Computed properties of V8Ni7Rh (Imm2)

This crystal was modelled from VRh (Cmmm) by replacing 87.5% of the Rh by Ni in an ordered pattern.

Structure relaxed by r2SCAN in the program VASP. Relaxed separately: the machine-learned potential PET-OMat-S.

Computing times, on virtual CPUs of a shared Intel Xeon server
Method | k-points | One run
r2SCAN (VASP) | 6×6×6 | 10 min on 16 CPUs
PET-OMat-S | n/a | under 1 s on 1 CPU
One run is the wall time to compute the 16-atom cell from scratch, at fixed geometry with those k-points, plus any analysis of its bands, orbitals and charges, which differs between methods.

A machine-learned potential finds that this structure, once disturbed, distorts and gains at least 46 meV per atom. The properties listed below are for a state with no moment on Ni. The density of states is a broadened average over interpolated bands, and can be 20% or more from the value at the Fermi level itself.

The crystal is orthorhombic (Imm2). Its primitive cell in POSCAR format:
V8Ni7Rh
1.0
6.0158 0 0
0 -6.2219 0
-3.0079 3.1109 -5.1324
V Ni Rh
8 7 1
Direct
0.2013 0.0026 0.9995
0.4518 0.2531 0.5005
0.7054 0.4942 0.9972
0.9582 0.7469 0.5028
0.7982 0.0026 0.9995
0.0487 0.2531 0.5005
0.2918 0.4942 0.9972
0.5446 0.7469 0.5028
0.3742 0.074 0.7483
0.625 0.334 0.25
0.8758 0.5757 0.7517
0.125 0.8258 0.25
0.371 0.6713 0.742
0.879 0.1793 0.758
0.125 0.4267 0.25
0.625 0.9197 0.25

Formation energy (eV/atom): r2SCAN gives −0.131, PET-OMat-S gives −0.158
Volume per atom (Å³): r2SCAN gives 12.01, PET-OMat-S gives 12.24
Density of states within 0.4 eV of E_F (states/eV per atom): r2SCAN gives 1.18

It has no band gap in r2SCAN, and the states at the Fermi level are mainly V d and Ni d.

At 0 K, PET-OMat-S finds it unstable, with imaginary vibration at the zone centre (down to 83i cm⁻¹).